Relaxed structures: Pd8In3Bi

In Pd8In3Bi, every Bi atom was replaced by Sn or Sb. Each began in the structure of Pd8In3Bi, and the atoms and the lattice relaxed within its symmetry.

Pd8In3Bi (P-6m2), unstable to distortion according to a learned potential, relaxed in LAK (VASP):
{"group": "P-6m2", "cell": {"a": 4.693, "c": 11.704}, "sites": [["Bi", "1e", "2/3", "1/3", 0], ["In", "1f", "2/3", "1/3", 0.5], ["In", "2h", "1/3", "2/3", 0.2535], ["Pd", "1c", "1/3", "2/3", 0], ["Pd", "1d", "1/3", "2/3", 0.5], ["Pd", "2g", 0, 0, 0.1316], ["Pd", "2g", 0, 0, 0.3776], ["Pd", "2i", "2/3", "1/3", 0.2559]]}

Pd8In3Sn (P-6m2), unstable to distortion according to a learned potential, relaxed in LAK (VASP):
{"group": "P-6m2", "cell": {"a": 4.642, "c": 11.589}, "sites": [["In", "1f", "2/3", "1/3", 0.5], ["In", "2h", "1/3", "2/3", 0.2531], ["Pd", "1c", "1/3", "2/3", 0], ["Pd", "1d", "1/3", "2/3", 0.5], ["Pd", "2g", 0, 0, 0.1242], ["Pd", "2g", 0, 0, 0.3749], ["Pd", "2i", "2/3", "1/3", 0.2447], ["Sn", "1e", "2/3", "1/3", 0]]}

Pd8In3Sb (P-6m2), unstable to distortion according to a learned potential, relaxed in LAK (VASP):
{"group": "P-6m2", "cell": {"a": 4.644, "c": 11.655}, "sites": [["In", "1f", "2/3", "1/3", 0.5], ["In", "2h", "1/3", "2/3", 0.2559], ["Pd", "1c", "1/3", "2/3", 0], ["Pd", "1d", "1/3", "2/3", 0.5], ["Pd", "2g", 0, 0, 0.1253], ["Pd", "2g", 0, 0, 0.3753], ["Pd", "2i", "2/3", "1/3", 0.2413], ["Sb", "1e", "2/3", "1/3", 0]]}
